Cu5InSb (P4/mmm)

This crystal was modelled from Pd5InSb (P4/mmm) by replacing Pd by Cu.

How was it computed?
Structure relaxed by r2SCAN in a DFT program. Relaxed separately: the hybrid HSE06, PBEsol and the machine-learned potential PET-OMat-S.

Computing times, on virtual CPUs of a shared AMD EPYC server
Method | k-points | One run
r2SCAN | 10×10×5 | 63 s on 1 CPU
PBEsol | 10×10×5 | 41 s on 1 CPU
r2SCAN+rVV10 | 10×10×5 | 38 s on 1 CPU
HSE06 | 8×8×4 | 61 s on 4 CPUs
PET-OMat-S | n/a | under 1 s on 1 CPU
One run is the wall time to compute the 7-atom cell from scratch, at fixed geometry with those k-points, plus any analysis of its bands, orbitals and charges, which differs between methods.

HSE06 tends to make a metal's bands too wide and its moments too large, so a GGA is often nearer to measurement. The density of states is a broadened average over interpolated bands, and can be 20% or more from the value at the Fermi level itself.

What does the calculation predict?
Property | Method and value
Formation energy (eV/atom) | r2SCAN gives 0.100, HSE06 gives 0.033, PBEsol gives 0.103, PET-OMat-S gives 0.104
Volume per atom (Å³) | r2SCAN gives 15.45, HSE06 gives 15.89, PBEsol gives 15.18, PET-OMat-S gives 15.95
Bulk modulus (GPa) | PET-OMat-S gives 95
Density of states at E_F (states/eV per atom) | r2SCAN gives 0.31, HSE06 gives 0.20, PBEsol gives 0.33
Highest phonon at Γ (cm⁻¹) | PBEsol gives 211, PET-OMat-S gives 195

It has no band gap in r2SCAN, and the states at the Fermi level are mainly Sb p, Cu d and In p. It has none in HSE06 either.

What is known of its stability?
At 0 K, PET-OMat-S finds no imaginary vibration in a supercell of 28 atoms. In r2SCAN it is unstable against its elements.

Where are the atoms?
The crystal is tetragonal (P4/mmm). Its primitive cell in fractional coordinates:
a, b, c = 3.764, 3.764, 7.637 Å; α, β, γ = 90°, 90°, 90°
Cu 0 0 0
Cu 0 0.5 0.2534
Cu 0 0.5 0.7466
Cu 0.5 0 0.2534
Cu 0.5 0 0.7466
In 0.5 0.5 0
Sb 0 0 0.5